Computed properties of TiMoNiGa5 (Pmm2)

TiMoNiGa5 was derived from TiMoNiAl5 (Pmm2; itself made from TiMoAl6 by substitution) by replacing Al by Ga.

VASP relaxed the cell in r2SCAN, with PBE PAW potentials (Ti_sv, Ni, Ga_d, Mo_sv), a 450 eV cutoff, Gaussian smearing of 0.1 eV. A copy was also relaxed with the machine-learned potential PET-OMat-S.

Computing times, on virtual CPUs of a shared Intel Xeon server
Method | k-points | One run
r2SCAN (VASP) | 11×11×5 | 3.7 min on 12 CPUs
PET-OMat-S | n/a | under 1 s on 1 CPU
One run is the wall time to compute the 8-atom cell from scratch, at fixed geometry with those k-points, plus any analysis of its bands, orbitals and charges, which differs between methods.

The properties listed below are for a state with no moment on Ni. Optical values are for the mean permittivity over polarisations, from direct transitions, broadened by 0.1 eV or more, and lack excitons, local fields and phonons. They have a k-mesh of their own (16×16×8), which can leave them a few per cent off. Free electrons have Gaussian fillings of 0.2 eV here, and an assumed damping of 0.1 eV. In tests on known metals, the reflectance of orange or red light was typically 5 points off, but up to 30 in coloured ones such as copper and gold. In tests on known crystals, the index and extinction at 193 nm were typically 0.1 off, and at times 0.6. The density of states is a broadened average over interpolated bands, and can be 20% or more from the value at the Fermi level itself.

{"space_group": "Pmm2 (No. 25)", "abc_angstrom": [3.636, 3.725, 8.603], "angles": [90, 90, 90], "sites": [["Ga", "1d", 0.5, 0.5, 0.0384], ["Ga", "1a", 0, 0, 0.4618], ["Ga", "1c", 0.5, 0, 0.7516], ["Ga", "1c", 0.5, 0, 0.2467], ["Ga", "1b", 0, 0.5, 0.7508], ["Ti", "1d", 0.5, 0.5, 0.5012], ["Ni", "1b", 0, 0.5, 0.2566], ["Mo", "1a", 0, 0, 0.993]]}

Property | r2SCAN | PET-OMat-S
Formation energy (eV/atom) | −0.282 | −0.251
Volume per atom (Å³) | 14.57 | 14.95
Reflectance at 589 nm (%) | 45.3 | n/a
Refractive index at 589 nm | 3.40 | n/a
Extinction coefficient at 193 nm | 3.03 | n/a
Bulk modulus (GPa) | n/a | 120
Density of states at E_F (states/eV per atom) | 0.62 | n/a

It has no band gap in r2SCAN, and the states at the Fermi level are mainly Ti d, Ni d and Mo d.

At 0 K, PET-OMat-S finds no imaginary vibration in a supercell of 32 atoms.